Relaxed structures from a DFT study of interstitial B in InAs (F-43m)

They can include metastable forms and reference structures, such as a clean host or a free molecule. Learned potentials proposed many of the starting structures, and made any amorphous part.

A periodic cell (As64BIn64, charge +3), relaxed in r2SCAN+rVV10:
129
Lattice="-12.1647 0 12.1647 0 12.1647 12.1647 -12.1647 12.1647 0" pbc="T T T"
In -3.076 3.091 0.032
In -9.218 9.226 0.025
In -0.119 0.131 0.124
In -5.97 6.003 0.093
In -6.083 3.085 3.04
In -3.073 0.038 3.078
In -0.027 3.091 3.083
In -9.141 6.129 3.075
In -3.048 6.104 3.061
In -12.167 9.151 3.051
In -6.116 9.157 3.078
In -9.152 12.171 3.051
As -4.574 4.594 4.581
As -7.614 7.627 4.585
As -10.653 10.654 4.575
As -13.696 13.709 4.591
In -5.926 0.177 5.933
In -0.076 6.011 5.984
In -9.138 3.092 6.119
In -3.033 3.087 6.091
In -12.157 6.097 6.09
In -6.094 6.116 6.101
In -15.143 9.124 6.08
In -9.135 9.144 6.103
In -3.071 9.158 6.122
In -12.169 12.172 6.086
In -6.09 12.166 6.094
In -9.123 15.144 6.08
As -7.611 4.599 7.617
As -10.645 7.612 7.608
As -4.577 7.628 7.62
As -13.672 10.65 7.614
As -7.604 10.653 7.609
As -10.65 13.673 7.617
As -16.72 13.723 7.662
As -13.674 16.77 7.661
In -12.16 3.054 9.148
In -6.113 3.091 9.145
In -15.136 6.076 9.12
In -9.134 6.109 9.139
In -3.067 6.131 9.148
In -17.948 9.145 9.146
In -12.146 9.132 9.128
In -6.098 9.144 9.139
In -15.166 12.172 9.13
In -9.126 12.152 9.13
In -6.077 15.145 9.126
In -12.181 15.165 9.129
In -9.222 0.04 9.226
In -0.019 9.226 9.222
In -3.048 12.173 9.157
In -9.166 17.937 9.167
As -13.67 7.617 10.647
As -19.773 13.698 10.646
As -10.647 4.579 10.651
As -7.602 7.612 10.65
As -16.673 10.73 10.729
As -10.649 10.654 10.653
As -4.571 10.654 10.657
As -13.701 13.697 10.67
As -7.612 13.674 10.653
As -16.724 16.741 10.652
As -10.742 16.657 10.747
As -13.683 19.79 10.656
In -9.124 9.132 12.15
In -9.144 3.053 12.165
In -12.164 6.092 12.168
In -6.085 6.097 12.162
In -15.157 9.139 12.175
In -3.046 9.152 12.172
In -18.28 12.213 12.21
In -12.157 12.177 12.163
In -6.081 12.173 12.173
In -15.219 15.225 12.181
In -9.124 15.165 12.184
In -12.21 18.284 12.217
As -13.696 4.599 13.703
As -10.643 7.618 13.674
As -16.736 7.673 13.698
As -19.783 10.657 13.691
As -13.687 10.681 13.692
As -7.61 10.651 13.675
As -22.82 13.748 13.741
As -16.73 13.708 13.706
As -10.665 13.698 13.706
As -4.584 13.709 13.7
As -19.754 16.715 13.664
As -13.707 16.734 13.711
As -7.656 16.766 13.681
As -16.709 19.764 13.672
As -10.648 19.79 13.691
As -13.733 22.829 13.739
In -9.116 6.076 15.14
In -6.075 9.126 15.146
In -12.17 9.139 15.162
In -15.215 12.185 15.219
In -9.124 12.174 15.17
In -18.256 15.22 15.222
In -12.177 15.226 15.224
In -15.224 18.253 15.228
As -13.687 7.674 16.746
As -16.728 10.661 16.734
As -10.725 10.732 16.676
As -19.761 13.668 16.715
As -13.701 13.709 16.734
As -7.656 13.722 16.727
As -22.75 16.749 16.744
As -16.743 16.737 16.747
As -10.647 16.74 16.73
As -19.724 19.727 16.659
As -13.668 19.763 16.714
As -16.736 22.763 16.742
In -9.143 9.146 17.949
In -12.206 12.214 18.284
In -15.219 15.219 18.259
In -18.261 18.247 18.265
As -19.739 16.656 19.742
As -16.655 19.726 19.729
As -13.687 10.66 19.789
As -16.711 13.668 19.765
As -10.642 13.699 19.776
As -13.66 16.714 19.757
As -22.519 19.959 19.978
As -19.975 22.514 19.977
B -20.85 20.878 20.849
As -19.983 19.964 22.514
As -13.735 13.748 22.825
As -16.739 16.748 22.754
As -22.934 22.946 22.938

A periodic cell (As64BIn64, charge +1), relaxed in r2SCAN+rVV10:
129
Lattice="-12.1647 0 12.1647 0 12.1647 12.1647 -12.1647 12.1647 0" pbc="T T T"
In -6.087 6.083 0.002
In -3.055 0.011 3.049
In -6.07 3.063 3.039
In -9.121 6.097 3.03
In -9.133 12.168 3.047
In -12.167 15.2 3.04
In -12.164 9.115 3.05
As -4.556 4.577 4.56
As -7.606 7.608 4.554
As -10.649 10.643 4.562
As -13.688 13.685 4.562
In -3.198 8.959 5.938
In -6.083 0.005 6.077
In -3.05 3.038 6.075
In -6.156 6.023 6.069
In -12.163 6.082 6.079
In -15.203 9.127 6.078
In -9.136 9.114 6.077
In -6.112 12.14 6.099
In -12.171 12.161 6.082
In -9.125 15.198 6.079
In -12.174 18.208 6.088
As -7.631 4.527 7.619
As -4.651 7.522 7.603
As -10.648 7.598 7.602
As -13.688 10.643 7.601
As -7.627 10.633 7.614
As -16.727 13.682 7.598
As -10.649 13.684 7.598
As -13.694 16.711 7.608
As -2.302 9.901 8.395
In -9.106 0.013 9.091
In -15.207 6.094 9.121
In -9.135 6.076 9.126
In -18.238 9.121 9.117
In -12.162 9.129 9.117
In -6.109 9.121 9.136
In -15.202 12.169 9.118
In -9.137 12.175 9.13
In -18.242 15.195 9.126
In -12.161 15.201 9.128
In -15.21 18.23 9.126
In -3.237 12.342 9.313
In -12.01 21.111 9.289
As -10.652 4.548 10.638
As -13.68 7.606 10.635
As -16.722 10.645 10.633
As -10.646 10.644 10.644
As -19.768 13.677 10.642
As -13.684 13.682 10.643
As -7.607 13.7 10.631
As -10.646 16.741 10.632
As -7.613 7.586 10.654
As -4.667 10.654 10.744
As -16.734 16.721 10.65
As -13.686 19.683 10.731
In -15.203 9.126 12.149
In -9.12 15.227 12.142
In -9.131 3.03 12.157
In -15.21 3.062 12.172
In -12.17 6.076 12.152
In -21.28 9.127 12.168
In -9.134 9.118 12.162
In -18.248 12.152 12.158
In -12.159 12.17 12.163
In -6.158 12.203 12.232
In -15.212 15.193 12.161
In -18.26 18.232 12.175
In -12.156 18.178 12.237
In -15.22 21.285 12.186
In -12.186 24.308 12.194
As -13.681 4.566 13.688
As -16.725 7.611 13.674
As -10.647 7.587 13.676
As -13.678 10.641 13.67
As -7.626 10.622 13.704
As -19.773 10.65 13.688
As -22.816 13.678 13.681
As -16.731 13.671 13.679
As -10.631 13.698 13.662
As -4.562 13.7 13.688
As -19.777 16.706 13.687
As -13.707 16.689 13.716
As -7.604 16.731 13.681
As -16.739 19.754 13.691
As -10.646 19.773 13.68
As -13.703 22.798 13.706
In -15.209 6.091 15.192
In -9.124 6.077 15.199
In -18.251 9.126 15.195
In -12.141 9.141 15.181
In -15.177 12.177 15.185
In -9.105 12.196 15.182
In -18.245 15.192 15.204
In -12.136 15.206 15.2
In -15.212 18.245 15.215
In -18.246 21.286 15.213
As -13.644 7.593 16.706
As -16.732 10.677 16.706
As -10.601 10.653 16.677
As -19.765 13.675 16.73
As -13.659 13.69 16.702
As -7.586 13.695 16.714
As -22.806 16.718 16.72
As -16.728 16.712 16.724
As -10.638 16.74 16.717
As -19.765 19.754 16.719
As -13.687 19.762 16.728
As -16.73 22.809 16.728
In -9.101 9.145 18.215
In -12.099 12.19 18.172
In -15.17 15.212 18.223
In -9.12 15.209 18.218
In -18.241 18.241 18.243
B -13.369 10.889 19.443
As -16.745 13.712 19.726
As -10.625 13.69 19.737
As -22.789 19.758 19.717
As -19.774 16.731 19.756
As -13.686 16.733 19.764
As -16.725 19.767 19.756
As -19.757 22.805 19.758
In -12.15 15.208 21.249
In -18.254 15.229 21.283
In -21.277 18.256 21.284
As -13.653 13.71 22.826
As -16.725 16.736 22.805
As -19.763 19.774 22.806
As -22.792 22.844 22.815

A periodic cell (As64BIn64, charge +2, atomic moments summing to 0.5 μB), relaxed in r2SCAN+rVV10:
129
Lattice="-12.1647 0 12.1647 0 12.1647 12.1647 -12.1647 12.1647 0" pbc="T T T"
In -6.082 6.082 -0.001
In -9.113 9.119 0.008
In -12.16 12.168 0.019
In -3.039 0.017 3.044
In -0.004 3.031 3.036
In -3.08 6.018 3.004
In -9.12 6.105 3.032
In -12.163 9.14 3.043
In -6.098 9.118 3.025
In -9.127 12.165 3.038
As -4.583 4.545 4.572
As -7.608 7.618 4.562
As -10.648 10.659 4.559
As -13.686 13.692 4.564
In -3.114 9.015 5.987
In -3.048 3.032 6.082
In -9.082 3.155 6.087
In -12.167 6.129 6.081
In -6.079 6.106 6.072
In -15.204 9.141 6.088
In -9.133 9.139 6.075
In -18.226 12.169 6.091
In -12.168 12.171 6.082
In -6.11 12.168 6.07
In -9.122 15.197 6.083
In -12.167 18.197 6.082
As -7.573 4.619 7.638
As -10.643 7.627 7.606
As -4.569 7.605 7.633
As -13.689 10.659 7.604
As -7.614 10.658 7.596
As -16.729 13.691 7.614
As -10.65 13.691 7.599
As -13.693 16.709 7.609
In -15.214 6.106 9.13
In -9.114 6.138 9.137
In -18.238 9.121 9.139
In -12.174 9.139 9.119
In -6.09 9.161 9.117
In -15.211 12.165 9.126
In -9.132 12.179 9.116
In -18.243 15.213 9.131
In -12.166 15.196 9.127
In -15.206 18.227 9.121
In -12.164 3.156 9.17
In -21.262 12.131 9.152
In -9.088 18.185 9.157
In -12.072 21.183 9.185
As -13.687 7.62 10.643
As -10.65 10.658 10.636
As -4.525 10.676 10.602
As -19.771 13.696 10.645
As -13.699 13.691 10.644
As -7.605 13.689 10.638
As -13.716 19.773 10.645
As -10.613 4.621 10.678
As -7.59 7.65 10.66
As -16.734 10.656 10.651
As -16.737 16.738 10.653
As -10.656 16.712 10.659
In -12.176 12.168 12.141
In -9.122 3.049 12.172
In -12.178 6.108 12.174
In -6.085 6.105 12.165
In -15.222 9.121 12.157
In -9.132 9.161 12.162
In -3.038 9.162 12.165
In -18.25 12.177 12.167
In -6.083 12.181 12.16
In -15.215 15.213 12.159
In -9.115 15.211 12.166
In -3.052 15.207 12.154
In -12.158 18.273 12.154
As -13.723 16.786 13.65
As -13.678 4.544 13.666
As -16.73 7.599 13.683
As -10.617 7.607 13.684
As -13.684 10.648 13.675
As -19.768 10.654 13.68
As -7.641 10.677 13.72
As -22.802 13.689 13.683
As -16.729 13.696 13.688
As -10.699 13.719 13.676
As -4.564 13.69 13.683
As -19.762 16.738 13.676
As -7.608 16.733 13.686
As -16.743 19.814 13.668
As -10.649 19.783 13.685
As -13.685 22.824 13.691
In -12.261 9.018 15.144
In -6.081 9.162 15.21
In -15.237 12.13 15.179
In -9.107 12.314 15.185
In -18.257 15.215 15.2
In -6.092 15.209 15.196
In -12.171 15.32 15.157
In -21.292 18.227 15.21
In -15.221 18.304 15.193
As -13.794 13.828 16.617
As -13.711 7.508 16.705
As -16.744 10.646 16.726
As -19.771 13.691 16.713
As -22.805 16.708 16.72
As -16.762 16.787 16.691
As -10.65 16.768 16.728
As -19.765 19.773 16.696
As -13.692 19.793 16.722
As -16.721 22.824 16.729
As -7.601 13.719 16.781
As -10.789 10.55 16.872
B -12.158 10.213 18.239
In -12.167 12.722 18.248
In -15.254 15.32 18.241
In -18.256 18.274 18.257
In -21.223 21.184 18.34
As -13.532 10.538 19.607
As -16.733 13.715 19.708
As -19.75 16.71 19.755
As -13.684 16.768 19.762
As -22.787 19.674 19.786
As -16.726 19.785 19.767
As -19.755 22.813 19.767
As -10.539 13.828 19.877
In -15.218 12.302 21.291
In -18.24 15.208 21.293
As -13.636 13.714 22.808
As -16.725 16.732 22.803
As -19.766 19.763 22.811
As -22.813 22.812 22.82

A periodic cell (As27BIn27, charge +3), relaxed in r2SCAN+rVV10:
55
Lattice="9.1235 0 -9.1235 0 9.1235 -9.1235 9.1235 9.1235 0" pbc="T T T"
As 16.668 16.777 -16.781
As 10.657 10.617 -16.719
As 13.7 13.634 -16.746
In 9.067 6.183 -15.236
In 9.146 12.09 -15.181
In 12.162 15.089 -15.214
In 6.118 9.009 -15.071
As 16.718 13.651 -13.798
As 10.645 7.581 -13.697
As 7.608 10.604 -13.661
As 13.666 10.614 -13.709
As 10.627 13.634 -13.677
As 13.695 16.56 -13.676
In 9.106 9.043 -12.164
In 15.191 9.156 -12.188
In 12.13 12.086 -12.196
In 9.137 15.173 -12.181
In 12.187 6.178 -12.121
In 3.176 9.006 -12.124
In 6.131 12.104 -12.119
In 15.228 15.087 -12.15
In 9.005 3.264 -12.049
As 7.596 7.51 -10.656
As 10.603 10.6 -10.666
As 16.726 10.657 -10.659
As 13.58 13.65 -10.662
As 10.593 16.773 -10.701
As 10.747 4.533 -10.64
As 13.735 7.644 -10.6
As 4.593 10.604 -10.642
As 7.603 13.701 -10.649
In 6.212 3.263 -9.259
In 9.097 5.974 -9.157
In 3.02 6.179 -9.184
In 12.026 9.006 -9.181
In 9.08 12.105 -9.175
In 9.133 0.036 -9.116
In 6.092 9.046 -9.144
In 3.073 12.09 -9.104
In 6.072 15.171 -9.115
As 10.491 13.823 -7.761
As 10.629 7.441 -7.627
As 4.558 7.58 -7.608
As 7.59 10.604 -7.65
As 7.611 4.532 -7.508
As 13.505 10.566 -7.442
In 9.075 9.007 -6.233
In 3.033 3.722 -6.088
In 6.133 6.177 -6.064
In 3.039 9.091 -6.092
B 12.166 10.33 -6.101
In 6.058 12.085 -6.12
As 10.822 10.553 -4.761
As 7.657 7.647 -4.522
As 4.708 4.689 -4.42

A periodic cell (As64BIn64, charge +3), relaxed in r2SCAN+rVV10:
129
Lattice="-12.1647 0 12.1647 0 12.1647 12.1647 -12.1647 12.1647 0" pbc="T T T"
In -9.091 9.094 0.014
In -12.138 12.142 0.036
In -3.094 5.98 2.987
In -9.105 6.085 3.024
In -12.145 9.116 3.046
In -6.094 9.094 3.008
In -9.116 12.148 3.037
In -12.165 15.174 3.042
In -15.195 12.156 3.052
As -4.578 4.521 4.576
As -7.598 7.601 4.552
As -10.637 10.642 4.557
As -13.68 13.669 4.567
In -3.112 9.008 5.931
In -9.071 3.181 6.097
In -12.164 6.124 6.082
In -6.057 6.109 6.062
In -15.202 9.116 6.101
In -9.127 9.115 6.064
In -18.214 12.141 6.108
In -12.164 12.145 6.082
In -6.113 12.141 6.057
In -15.207 15.174 6.082
In -9.122 15.173 6.084
In -12.165 18.172 6.082
As -7.548 4.634 7.639
As -10.639 7.616 7.607
As -4.536 7.616 7.615
As -13.69 10.642 7.608
As -7.615 10.644 7.585
As -16.728 13.681 7.621
As -10.648 13.668 7.598
As -13.69 16.69 7.609
In -15.224 6.086 9.14
In -9.107 6.137 9.138
In -12.183 9.115 9.118
In -6.093 9.145 9.09
In -15.21 12.147 9.129
In -9.133 12.154 9.112
In -18.23 15.218 9.131
In -12.163 15.173 9.124
In -6.084 15.184 9.13
In -15.191 18.226 9.109
In -12.15 3.182 9.175
In -18.235 9.095 9.157
In -21.241 12.137 9.173
In -9.071 18.145 9.176
In -12.016 21.171 9.202
In -3.192 12.412 9.278
As -13.696 7.601 10.648
As -10.66 10.643 10.628
As -4.537 10.631 10.621
As -13.702 13.681 10.647
As -7.605 13.659 10.639
As -16.728 16.751 10.648
As -13.699 19.779 10.625
As -10.607 4.635 10.697
As -7.585 7.652 10.658
As -16.737 10.645 10.655
As -19.759 13.714 10.653
As -10.658 16.684 10.661
In -12.188 12.14 12.131
In -15.21 15.217 12.149
In -12.143 18.271 12.141
In -12.184 6.109 12.188
In -6.082 6.107 12.165
In -15.239 9.095 12.151
In -9.153 9.145 12.15
In -18.247 12.172 12.165
In -6.079 12.161 12.163
In -21.282 15.218 12.181
In -9.115 15.184 12.161
In -3.047 15.186 12.167
In -6.082 18.201 12.164
In -15.175 21.31 12.18
As -13.72 16.797 13.635
As -13.669 4.52 13.668
As -16.734 7.566 13.677
As -10.629 7.616 13.706
As -19.756 10.644 13.675
As -13.712 10.641 13.663
As -7.623 10.632 13.706
As -22.79 13.683 13.686
As -16.735 13.713 13.676
As -10.73 13.708 13.677
As -4.557 13.66 13.689
As -7.607 16.693 13.69
As -19.764 16.751 13.684
As -16.742 19.816 13.671
As -10.634 19.764 13.683
As -13.667 22.809 13.701
In -12.312 9.007 15.131
In -8.968 12.412 15.05
In -15.253 12.137 15.157
In -18.262 15.217 15.2
In -6.079 15.185 15.199
In -12.175 15.346 15.156
In -21.302 18.227 15.22
In -15.221 18.302 15.191
In -18.234 21.311 15.238
As -13.821 13.848 16.59
As -13.719 7.466 16.689
As -16.747 10.641 16.698
As -19.764 13.681 16.711
As -22.802 16.691 16.721
As -16.78 16.8 16.69
As -10.643 16.767 16.729
As -19.792 19.783 16.714
As -13.689 19.782 16.723
As -16.712 22.809 16.744
As -7.594 13.707 16.813
As -10.821 10.555 16.904
B -12.159 10.346 18.244
In -15.257 15.348 18.233
In -12.169 12.849 18.251
In -18.274 18.274 18.267
In -21.217 21.174 18.397
As -13.499 10.547 19.585
As -16.732 13.708 19.682
As -19.75 16.684 19.754
As -13.684 16.767 19.767
As -22.774 19.632 19.804
As -16.731 19.766 19.778
As -19.746 22.806 19.797
As -10.509 13.849 19.904
As -13.596 13.708 22.818
As -16.721 16.694 22.804
As -19.759 19.731 22.817
As -22.781 22.806 22.833

A periodic cell (As27BIn27, charge +3), relaxed in r2SCAN+rVV10:
55
Lattice="9.1235 0 -9.1235 0 9.1235 -9.1235 9.1235 9.1235 0" pbc="T T T"
In 15.221 15.21 -18.157
In 9.147 9.134 -18.138
As 10.712 10.678 -16.709
As 13.683 13.665 -16.699
As 16.751 16.715 -16.683
In 12.135 9.106 -15.156
In 15.225 12.202 -15.163
As 10.492 13.795 -13.82
As 10.635 7.582 -13.679
As 7.583 10.619 -13.7
As 13.631 10.699 -13.685
As 16.737 13.685 -13.655
As 13.685 16.725 -13.681
In 6.107 6.109 -12.185
In 9.109 9.104 -12.202
In 3.14 9.178 -12.159
In 6.123 12.17 -12.181
In 12.232 12.119 -11.954
In 15.018 9.339 -11.931
In 9.227 15.204 -11.503
As 10.663 4.55 -10.664
As 13.711 7.513 -10.665
As 7.593 7.624 -10.662
As 10.569 10.632 -10.642
As 16.819 10.63 -10.624
As 4.624 10.682 -10.618
As 13.705 13.765 -10.614
As 7.563 13.56 -10.466
As 10.853 16.848 -10.454
In 9.123 6.079 -9.211
In 12.214 9.146 -9.214
In 15.188 12.128 -9.166
In 6.117 9.138 -9.123
In 9.147 12.091 -8.968
In 3.127 6.066 -8.95
As 7.591 4.556 -7.705
As 10.663 7.622 -7.747
As 13.689 10.621 -7.635
As 4.633 7.668 -7.52
As 7.578 10.588 -7.5
As 10.671 13.659 -7.541
In 8.997 2.94 -6.209
In 12.229 6.22 -6.21
In 6.03 5.951 -6.144
In 0.007 6.055 -6.056
In 9.275 9.14 -6.148
In 15.189 9.11 -6.1
In 12.185 12.107 -6.073
B 9.112 5.993 -4.896
As 4.563 4.513 -4.552
As 7.819 7.352 -4.567
As 10.671 10.614 -4.523
In 0.03 3.052 -3.059
In 3.031 6.056 -3.082
In 3.068 3.07 -0.024

A periodic cell (As27BIn27, charge +3), relaxed in r2SCAN+rVV10:
55
Lattice="9.1235 0 -9.1235 0 9.1235 -9.1235 9.1235 9.1235 0" pbc="T T T"
As 13.798 13.734 -16.766
As 10.53 11.028 -16.666
As 16.765 16.806 -16.741
In 9.139 6.131 -15.232
In 12.215 9.265 -15.195
In 8.856 10.932 -14.454
As 10.45 13.522 -14.034
As 10.615 7.718 -13.727
As 13.775 10.724 -13.719
As 16.756 13.747 -13.718
As 13.569 16.615 -13.639
As 7.027 9.993 -13.09
In 12.171 12.177 -12.271
In 15.196 15.158 -12.17
In 9.181 8.874 -11.821
As 10.676 4.614 -10.757
As 13.712 7.64 -10.684
As 10.656 10.686 -10.671
As 16.75 10.721 -10.74
As 7.641 13.669 -10.697
As 10.591 16.717 -10.659
As 4.469 10.582 -10.57
As 13.659 13.682 -10.632
As 7.525 7.413 -10.457
In 9.097 0.126 -9.18
In 12.234 9.197 -9.172
In 6.186 3.059 -9.135
In 9.242 6.027 -9.085
In 3.03 6.127 -9.134
In 6.062 9.119 -9.057
In 9.151 12.198 -9.124
As 10.683 7.652 -7.651
As 4.542 7.593 -7.558
As 7.639 10.653 -7.649
As 13.72 10.705 -7.619
As 10.646 13.73 -7.619
As 7.891 4.39 -7.409
B 9.602 3.578 -6.638
In 12.191 6.091 -6.216
In 14.992 8.96 -6.171
In 3.039 3.083 -6.122
In 9.171 9.177 -6.131
In 6.187 12.205 -6.13
In 6.19 6.093 -6.043
As 4.595 4.56 -4.613
As 7.641 7.687 -4.602
As 10.682 10.669 -4.61
In 9.084 6.073 -3.164
In 3.106 6.184 -3.152
In 6.103 9.16 -3.066
In 9.165 12.204 -3.14
In 12.092 9.121 -3.048
In 5.933 3.09 -2.909
In 3.157 3.243 -0.117
In 6.18 6.169 -0.09

A periodic cell (As27BIn27, charge +1), relaxed in r2SCAN+rVV10:
55
Lattice="9.1235 0 -9.1235 0 9.1235 -9.1235 9.1235 9.1235 0" pbc="T T T"
As 10.418 11.021 -16.937
As 13.69 13.754 -16.726
As 16.759 16.717 -16.714
In 12.093 10.101 -15.266
In 6.103 9.117 -15.196
In 15.288 12.322 -15.208
As 10.86 7.274 -13.874
As 7.694 10.594 -13.712
As 10.626 13.756 -13.665
As 13.688 16.752 -13.667
As 16.761 13.761 -13.613
As 13.804 10.946 -13.546
In 9.319 9.024 -12.336
In 15.154 9.117 -12.197
In 6.116 6.187 -12.112
In 3.034 9.116 -12.13
In 6.173 11.97 -12.062
In 12.145 12.326 -12.066
As 10.565 4.639 -10.694
As 13.676 7.586 -10.666
As 10.677 10.604 -10.711
As 16.691 10.625 -10.662
As 7.605 7.765 -10.634
As 7.595 13.649 -10.63
As 13.739 13.763 -10.591
As 10.637 16.717 -10.599
As 4.522 10.593 -10.544
In 12.184 3.225 -9.224
In 9.086 6.182 -9.15
In 9.033 11.987 -9.193
In 9.116 0.005 -9.115
In 12.162 9.113 -9.134
In 15.193 12.137 -9.118
In 12.023 15.048 -9.127
In 5.898 9.018 -8.923
As 7.538 4.643 -7.67
As 10.574 13.461 -7.652
As 10.632 7.624 -7.6
As 7.516 10.596 -7.554
As 13.696 10.601 -7.609
As 4.368 7.266 -7.382
In 9.106 15.051 -6.199
In 9.008 3.228 -6.052
In 12.161 6.136 -6.07
B 3.027 7.916 -6.096
In 9.094 9.108 -6.067
In 12.16 12.083 -6.071
In 6.096 5.911 -5.931
As 7.562 7.585 -4.551
As 4.624 4.322 -4.482
As 10.619 10.6 -4.536
In 3.176 5.914 -3.013
In 9.092 6.104 -2.999
In 9.113 12.135 -3.038
In 6.105 6.109 -0.011

A periodic cell (As27BIn27, charge +2, atomic moments summing to 0.6 μB), relaxed in r2SCAN+rVV10:
55
Lattice="9.1235 0 -9.1235 0 9.1235 -9.1235 9.1235 9.1235 0" pbc="T T T"
As 10.458 10.891 -16.92
As 13.762 13.709 -16.67
As 16.754 16.723 -16.714
In 12.127 9.122 -15.23
In 12.172 15.179 -15.19
In 9.111 12.146 -14.927
As 10.626 7.578 -13.686
As 13.642 10.639 -13.728
As 16.745 13.674 -13.678
As 13.682 16.712 -13.687
As 7.546 10.551 -13.631
As 10.7 13.701 -13.602
In 15.177 15.152 -12.193
In 9.145 9.109 -12.138
In 12.188 12.122 -12.109
In 6.101 12.159 -12.147
In 9.125 15.203 -12.114
As 16.585 10.475 -10.787
As 7.536 7.606 -10.708
As 4.621 10.552 -10.702
As 13.629 7.514 -10.612
As 10.643 10.618 -10.624
As 7.611 13.659 -10.633
As 13.694 13.671 -10.624
As 10.657 16.718 -10.622
As 10.456 4.319 -10.388
In 15.191 12.045 -9.221
In 9.121 6.319 -9.121
In 6.109 9.113 -9.099
In 12.183 9.135 -9.113
In 3.32 12.145 -9.135
In 9.131 12.151 -9.116
In 6.135 15.205 -9.117
In 12.159 15.177 -9.111
B 9.5 3.437 -8.719
As 7.837 4.341 -7.771
As 4.551 7.589 -7.617
As 7.62 10.624 -7.6
As 13.697 10.642 -7.594
As 10.644 13.661 -7.606
As 10.698 7.638 -7.54
In 6.06 6.045 -6.095
In 9.124 9.135 -6.058
In 15.189 9.088 -6.109
In 6.13 12.131 -6.061
In 12.156 12.151 -6.094
In 9.137 15.177 -6.093
As 4.553 4.518 -4.557
As 7.625 7.518 -4.609
As 10.654 10.64 -4.554
In 5.938 8.944 -3.174
In 12.14 9.092 -3.056
In 9.025 12.043 -3.065
In 3.015 6.038 -3.044
In 9.046 9.104 -0.085

A periodic cell (As27BIn27, charge +3), relaxed in r2SCAN+rVV10:
55
Lattice="9.1235 0 -9.1235 0 9.1235 -9.1235 9.1235 9.1235 0" pbc="T T T"
In 15.213 15.206 -18.23
As 10.649 10.63 -16.725
As 13.654 13.721 -16.743
As 16.691 16.765 -16.745
In 9.096 6.145 -15.232
In 9.166 12.125 -15.187
In 15.138 12.172 -15.239
In 6.097 9.065 -15.12
In 12.246 15.209 -15.113
As 16.746 13.641 -13.761
As 10.629 7.607 -13.713
As 13.664 10.649 -13.708
As 7.585 10.661 -13.691
As 10.625 13.715 -13.707
As 13.808 16.621 -13.563
In 9.112 9.123 -12.22
In 15.156 9.125 -12.21
In 12.135 12.169 -12.228
In 9.137 15.206 -12.152
In 9.04 3.149 -12.085
In 6.18 5.963 -12.077
In 3.128 9.058 -12.141
In 6.119 12.16 -12.127
As 13.72 7.536 -10.705
As 16.721 10.591 -10.664
As 4.56 10.658 -10.659
As 10.574 10.691 -10.718
As 10.629 16.758 -10.674
As 10.716 4.548 -10.634
As 7.618 7.644 -10.636
As 13.618 13.645 -10.632
As 7.604 13.712 -10.639
In 12.171 9.133 -9.419
In 6.191 3.166 -9.229
In 9.031 5.997 -9.227
In 3.025 6.142 -9.147
In 0.019 9.126 -9.106
In 6.035 9.121 -9.135
In 3.062 12.126 -9.085
In 9.105 12.181 -9.14
As 7.528 10.692 -7.671
As 10.569 13.772 -7.681
As 4.541 7.609 -7.617
As 7.625 4.558 -7.531
As 13.417 10.467 -7.461
As 10.879 7.934 -7.357
B 11.764 9.612 -6.503
In 3.02 3.343 -6.105
In 6.032 6.111 -6.099
In 3.039 9.122 -6.086
In 8.828 9.136 -6.071
As 10.799 10.456 -4.839
As 4.615 4.581 -4.509
As 7.541 7.539 -4.519
In 3.02 6.109 -3.095

A periodic cell (As27BIn27, charge +2, net moment 1 μB), relaxed in HSE06:
55
Lattice="9.1235 0 -9.1235 0 9.1235 -9.1235 9.1235 9.1235 0" pbc="T T T"
As 16.7 16.762 -16.782
As 10.647 10.637 -16.729
As 13.691 13.65 -16.745
In 9.084 6.162 -15.228
In 9.132 12.13 -15.2
In 12.163 15.131 -15.212
In 6.131 9.013 -15.105
As 16.725 13.673 -13.765
As 10.649 7.598 -13.697
As 7.612 10.616 -13.676
As 13.676 10.635 -13.699
As 10.632 13.649 -13.682
As 13.701 16.604 -13.681
In 9.108 3.157 -12.166
In 9.118 9.075 -12.162
In 15.207 9.172 -12.164
In 12.15 12.127 -12.181
In 15.236 15.121 -12.151
In 9.129 15.174 -12.179
In 12.178 6.162 -12.126
In 3.144 9.011 -12.133
In 6.117 12.104 -12.133
As 10.706 4.549 -10.656
As 7.6 7.547 -10.653
As 10.632 10.614 -10.655
As 16.726 10.702 -10.659
As 13.618 13.68 -10.658
As 10.592 16.76 -10.684
As 13.732 7.635 -10.616
As 4.57 10.612 -10.646
As 7.603 13.683 -10.647
In 6.102 3.166 -9.16
In 9.095 5.994 -9.161
In 3.025 6.162 -9.176
In 12.056 9.008 -9.169
In 9.091 12.103 -9.159
In 9.117 0.054 -9.139
In 6.082 9.07 -9.141
In 3.053 12.128 -9.122
In 6.076 15.176 -9.116
As 10.528 13.79 -7.728
As 10.621 7.475 -7.628
As 4.549 7.596 -7.605
As 7.588 10.611 -7.628
As 7.598 4.551 -7.547
As 13.537 10.529 -7.457
In 9.064 9.003 -6.199
In 3.04 3.583 -6.085
In 6.119 6.158 -6.078
In 3.037 9.123 -6.089
B 12.175 10.17 -6.096
In 6.067 12.126 -6.106
As 10.794 10.512 -4.741
As 7.623 7.631 -4.519
As 4.679 4.666 -4.447
